Relaxed structures: LiCH3O3

In LiCH3O3, every C atom was replaced by Si or Ge. Each began in the structure of LiCH3O3, and the atoms and the lattice relaxed within its symmetry.

LiCH3O3 (Pna21), relaxed in PBE+D3(BJ):
{"group": "Pna2_1", "cell": {"a": 9.918, "b": 6.397, "c": 4.825}, "sites": [["C", "4a", 0.2017, 0.1105, 0.2462], ["H", "4a", 0.0199, 0.5212, 0.3451], ["H", "4a", 0.128, 0.6041, 0.1238], ["H", "4a", 0.2084, 0.6581, 0.625], ["Li", "4a", 0.0506, 0.1174, 0.7303], ["O", "4a", 0.0295, 0.6045, 0.1731], ["O", "4a", 0.0936, 0.0763, 0.1151], ["O", "4a", 0.2145, 0.0958, 0.5065]]}
